Relaxed structures: HfNbRh6

In HfNbRh6, one Rh atom in 18 (site 2 of 2) was replaced by Ru or Au. All runs used one cell of 24 atoms, in which the atoms and the lattice relaxed.

HfNbRh6 (P-6m2), relaxed in r2SCAN:
{"group": "P-6m2", "cell": {"a": 5.549, "c": 4.429}, "sites": [["Hf", "1a", 0, 0, 0], ["Nb", "1d", "1/3", "2/3", 0.5], ["Rh", "3j", 0.5019, 0.0038, 0], ["Rh", "3k", 0.3426, 0.1713, 0.5]]}

HfNbRh6 (P-6m2), relaxed in PBEsol:
{"group": "P-6m2", "cell": {"a": 5.515, "c": 4.41}, "sites": [["Hf", "1a", 0, 0, 0], ["Nb", "1d", "1/3", "2/3", 0.5], ["Rh", "3j", 0.502, 0.0041, 0], ["Rh", "3k", 0.3426, 0.1713, 0.5]]}

HfNbRh6 (P-6m2), relaxed in r2SCAN+SOC:
{"group": "P-6m2", "cell": {"a": 5.55, "c": 4.428}, "sites": [["Hf", "1a", 0, 0, 0], ["Nb", "1d", "1/3", "2/3", 0.5], ["Rh", "3j", 0.5019, 0.0037, 0], ["Rh", "3k", 0.3424, 0.1712, 0.5]]}

HfNbRh6 (P-6m2), relaxed in HISS:
{"group": "P-6m2", "cell": {"a": 5.509, "c": 4.396}, "sites": [["Hf", "1a", 0, 0, 0], ["Nb", "1d", "1/3", "2/3", 0.5], ["Rh", "3j", 0.502, 0.0039, 0], ["Rh", "3k", 0.3436, 0.1718, 0.5]]}

HfNbRh6 (P-6m2), relaxed in HSE06:
{"group": "P-6m2", "cell": {"a": 5.525, "c": 4.409}, "sites": [["Hf", "1a", 0, 0, 0], ["Nb", "1d", "1/3", "2/3", 0.5], ["Rh", "3j", 0.5019, 0.0038, 0], ["Rh", "3k", 0.3436, 0.1718, 0.5]]}

Ru substituting for Rh (site 2 of 2) in HfNbRh6 (P-6m2), 1 in 18, relaxed in r2SCAN:
24
Lattice="-2.7722 -4.8016 -4.4267 -5.5565 0.0072 4.4265 -2.7845 4.8084 -4.4265" pbc="T T T"
Rh -4.18 -2.404 -4.426
Rh -8.332 0.024 -4.426
Hf -5.555 0.006 -4.429
Rh -6.962 2.397 -4.426
Rh -4.154 2.397 -4.431
Rh -6.905 -3.97 -2.212
Rh -4.207 -3.979 -2.211
Nb -8.321 -1.576 -2.213
Rh -5.561 -1.632 -2.214
Nb -2.777 -1.598 -2.213
Rh -9.681 0.835 -2.216
Ru -6.983 0.831 -2.213
Rh -4.14 0.83 -2.212
Rh -1.43 0.831 -2.216
Rh -8.336 3.165 -2.211
Nb -5.568 3.193 -2.214
Rh -2.786 3.163 -2.215
Rh -6.925 -2.403 0.004
Rh -8.329 0.03 -0.001
Hf -5.555 0.006 0.002
Rh -2.78 0.02 -0.001
Hf -0.003 0.002 0
Rh -6.959 2.402 -0.001
Rh -4.156 2.4 0

Ru substituting for Rh (site 2 of 2) in HfNbRh6 (P-6m2), 1 in 18, relaxed in PBEsol:
24
Lattice="-2.7542 -4.7704 -4.4091 -5.5213 0.0077 4.4089 -2.7673 4.7777 -4.4089" pbc="T T T"
Rh -4.156 -2.389 -4.408
Rh -8.28 0.028 -4.406
Hf -5.519 0.005 -4.418
Rh -6.922 2.382 -4.406
Rh -4.129 2.382 -4.413
Rh -4.179 -3.952 -2.203
Rh -6.858 -3.944 -2.202
Nb -8.271 -1.569 -2.205
Rh -5.524 -1.619 -2.205
Nb -2.761 -1.586 -2.205
Rh -9.619 0.83 -2.208
Ru -6.933 0.822 -2.205
Rh -4.114 0.824 -2.204
Rh -1.421 0.824 -2.207
Rh -8.282 3.144 -2.202
Rh -2.767 3.141 -2.207
Nb -5.531 3.177 -2.204
Rh -6.881 -2.385 0.004
Rh -8.278 0.033 -0.003
Hf -5.518 0.007 0.008
Rh -2.764 0.023 -0.001
Hf -0.004 0.002 0
Rh -6.918 2.386 -0.003
Rh -4.13 2.384 0

Ru substituting for Rh (site 2 of 2) in HfNbRh6 (P-6m2), 1 in 18, relaxed in r2SCAN+SOC:
24
Lattice="-2.7708 -4.7991 -4.4266 -5.5569 0.009 4.4265 -2.7863 4.8079 -4.4265" pbc="T T T"
Rh -4.181 -2.4 -4.425
Rh -8.334 0.028 -4.426
Hf -5.556 0.009 -4.43
Rh -6.965 2.4 -4.426
Rh -4.157 2.399 -4.431
Rh -6.903 -3.968 -2.212
Rh -4.204 -3.977 -2.211
Nb -8.321 -1.573 -2.213
Rh -5.559 -1.629 -2.214
Nb -2.775 -1.597 -2.213
Rh -9.681 0.836 -2.216
Ru -6.982 0.832 -2.213
Rh -4.14 0.829 -2.212
Rh -1.428 0.83 -2.215
Rh -8.336 3.167 -2.211
Nb -5.569 3.193 -2.214
Rh -2.786 3.163 -2.215
Rh -6.927 -2.399 0.004
Rh -8.331 0.033 -0.001
Hf -5.556 0.008 0.003
Rh -2.782 0.022 -0.001
Hf -0.004 0.002 0
Rh -6.962 2.405 -0.001
Rh -4.159 2.401 0

Ru substituting for Rh (site 2 of 2) in HfNbRh6 (P-6m2), 1 in 18, relaxed in HISS:
24
Lattice="-2.752 -4.7666 -4.3909 -5.5194 0.0083 4.3915 -2.7669 4.7758 -4.3915" pbc="T T T"
Rh -4.151 -2.384 -4.39
Rh -8.274 0.025 -4.395
Hf -5.519 0.015 -4.389
Rh -6.916 2.383 -4.394
Rh -4.124 2.381 -4.395
Rh -4.184 -3.951 -2.192
Rh -6.857 -3.937 -2.195
Nb -8.26 -1.553 -2.191
Rh -5.525 -1.622 -2.199
Nb -2.749 -1.591 -2.195
Rh -9.607 0.834 -2.198
Ru -6.947 0.833 -2.195
Rh -4.11 0.829 -2.192
Rh -1.422 0.832 -2.199
Rh -8.278 3.136 -2.193
Rh -2.771 3.14 -2.196
Nb -5.537 3.163 -2.2
Rh -6.876 -2.386 0.005
Rh -8.273 0.031 0.003
Hf -5.525 0.005 -0.002
Rh -2.763 0.02 -0.001
Hf 0 0 0
Rh -6.91 2.386 0.004
Rh -4.129 2.384 0

Ru substituting for Rh (site 2 of 2) in HfNbRh6 (P-6m2), 1 in 18, relaxed in HSE06:
24
Lattice="-2.7603 -4.781 -4.4032 -5.536 0.0086 4.4034 -2.7755 4.79 -4.4034" pbc="T T T"
Rh -4.163 -2.391 -4.402
Rh -8.3 0.025 -4.405
Hf -5.536 0.012 -4.401
Rh -6.936 2.391 -4.405
Rh -4.139 2.389 -4.408
Rh -4.195 -3.961 -2.198
Rh -6.876 -3.95 -2.201
Nb -8.286 -1.562 -2.199
Rh -5.54 -1.628 -2.204
Nb -2.762 -1.593 -2.202
Rh -9.637 0.836 -2.204
Ru -6.966 0.834 -2.202
Rh -4.121 0.831 -2.199
Rh -1.427 0.833 -2.205
Rh -8.303 3.147 -2.199
Rh -2.778 3.149 -2.202
Nb -5.55 3.176 -2.204
Rh -6.898 -2.391 0.005
Rh -8.299 0.031 0.002
Hf -5.539 0.007 -0.002
Rh -2.771 0.02 -0.001
Hf -0.003 0.001 0
Rh -6.932 2.395 0.002
Rh -4.143 2.392 0

Au substituting for Rh (site 2 of 2) in HfNbRh6 (P-6m2), 1 in 18, relaxed in r2SCAN:
24
Lattice="-2.7892 -4.831 -4.4544 -5.5475 -0.017 4.4535 -2.7591 4.8128 -4.4535" pbc="T T T"
Rh -4.181 -2.44 -4.454
Rh -8.323 -0.013 -4.48
Hf -5.52 -0.029 -4.507
Rh -4.134 2.387 -4.452
Rh -2.784 0.004 -4.427
Rh -6.91 -4.002 -2.234
Rh -4.212 -4.002 -2.24
Nb -8.369 -1.674 -2.222
Rh -5.557 -1.678 -2.24
Nb -2.79 -1.61 -2.227
Rh -9.688 0.798 -2.233
Au -6.957 0.796 -2.227
Rh -4.115 0.82 -2.214
Rh -1.429 0.818 -2.214
Rh -8.324 3.16 -2.221
Rh -2.778 3.154 -2.22
Nb -5.524 3.254 -2.232
Rh -6.923 -2.445 -0.002
Rh -4.185 -2.421 -0.027
Rh -2.767 0.01 0
Rh -6.94 2.384 0.026
Rh -4.132 2.386 0
Hf -8.294 4.788 0
Hf -5.524 -0.036 0.053

Au substituting for Rh (site 2 of 2) in HfNbRh6 (P-6m2), 1 in 18, relaxed in PBEsol:
24
Lattice="-2.7708 -4.7991 -4.4345 -5.5132 -0.0162 4.4343 -2.7426 4.7826 -4.4343" pbc="T T T"
Rh -8.271 -0.009 -4.459
Hf -5.489 -0.026 -4.483
Rh -4.156 -2.424 -4.435
Rh -2.766 0.006 -4.41
Rh -4.107 2.373 -4.434
Rh -6.866 -3.977 -2.223
Rh -4.185 -3.976 -2.228
Nb -8.311 -1.66 -2.212
Rh -5.522 -1.666 -2.228
Nb -2.769 -1.601 -2.217
Rh -9.627 0.796 -2.223
Au -6.916 0.794 -2.217
Rh -4.089 0.816 -2.206
Rh -1.42 0.813 -2.206
Rh -8.274 3.141 -2.212
Rh -2.759 3.135 -2.211
Nb -5.489 3.228 -2.222
Rh -6.879 -2.429 -0.001
Rh -4.159 -2.407 -0.024
Hf -5.492 -0.033 0.048
Rh -2.75 0.012 0
Rh -6.898 2.369 0.024
Rh -4.107 2.371 0
Hf -8.245 4.76 0

Au substituting for Rh (site 2 of 2) in HfNbRh6 (P-6m2), 1 in 18, relaxed in r2SCAN+SOC:
24
Lattice="-2.7883 -4.8296 -4.4537 -5.5466 -0.0169 4.4531 -2.7586 4.8119 -4.4531" pbc="T T T"
Rh -4.18 -2.439 -4.454
Rh -8.321 -0.012 -4.478
Hf -5.52 -0.028 -4.505
Rh -4.133 2.387 -4.452
Rh -2.783 0.004 -4.429
Rh -6.909 -4.002 -2.233
Rh -4.21 -4.001 -2.239
Nb -8.366 -1.671 -2.222
Rh -5.557 -1.675 -2.239
Nb -2.788 -1.61 -2.227
Rh -9.685 0.799 -2.233
Au -6.956 0.796 -2.227
Rh -4.116 0.82 -2.215
Rh -1.428 0.817 -2.214
Rh -8.323 3.159 -2.221
Rh -2.777 3.154 -2.22
Nb -5.524 3.252 -2.232
Rh -6.922 -2.444 -0.002
Rh -4.184 -2.422 -0.025
Rh -2.766 0.01 0
Rh -6.938 2.383 0.025
Rh -4.132 2.386 0
Hf -8.292 4.788 0
Hf -5.524 -0.035 0.051

Au substituting for Rh (site 2 of 2) in HfNbRh6 (P-6m2), 1 in 18, relaxed in HISS:
24
Lattice="-2.7678 -4.7941 -4.4303 -5.5026 -0.0178 4.4289 -2.7358 4.7743 -4.4289" pbc="T T T"
Rh -8.256 -0.011 -4.466
Hf -5.473 -0.026 -4.484
Rh -4.147 -2.424 -4.431
Rh -2.762 0.006 -4.395
Rh -4.098 2.366 -4.422
Rh -6.854 -3.966 -2.232
Rh -4.18 -3.97 -2.237
Nb -8.31 -1.663 -2.213
Rh -5.514 -1.671 -2.239
Nb -2.769 -1.597 -2.215
Rh -9.601 0.791 -2.221
Au -6.9 0.788 -2.215
Rh -4.078 0.817 -2.191
Rh -1.42 0.811 -2.193
Rh -8.254 3.125 -2.209
Rh -2.76 3.124 -2.198
Nb -5.483 3.234 -2.217
Rh -6.866 -2.428 -0.008
Rh -4.154 -2.405 -0.036
Rh -2.742 0.009 0.001
Rh -6.886 2.361 0.035
Rh -4.097 2.365 0
Hf -8.219 4.745 0
Hf -5.482 -0.041 0.053

Au substituting for Rh (site 2 of 2) in HfNbRh6 (P-6m2), 1 in 18, relaxed in HSE06:
24
Lattice="-2.776 -4.8082 -4.4413 -5.5196 -0.0177 4.4402 -2.7445 4.789 -4.4402" pbc="T T T"
Rh -8.281 -0.012 -4.475
Hf -5.491 -0.026 -4.494
Rh -4.16 -2.431 -4.442
Rh -2.771 0.005 -4.408
Rh -4.111 2.375 -4.436
Rh -6.874 -3.979 -2.235
Rh -4.194 -3.982 -2.24
Nb -8.332 -1.666 -2.218
Rh -5.531 -1.676 -2.241
Nb -2.776 -1.603 -2.221
Rh -9.633 0.795 -2.226
Au -6.923 0.791 -2.221
Rh -4.09 0.82 -2.2
Rh -1.424 0.815 -2.201
Rh -8.281 3.136 -2.215
Rh -2.767 3.134 -2.206
Nb -5.499 3.241 -2.223
Rh -6.888 -2.435 -0.006
Rh -4.166 -2.411 -0.034
Rh -2.751 0.01 0.001
Rh -6.907 2.369 0.034
Rh -4.11 2.373 0
Hf -8.246 4.761 0
Hf -5.499 -0.04 0.053
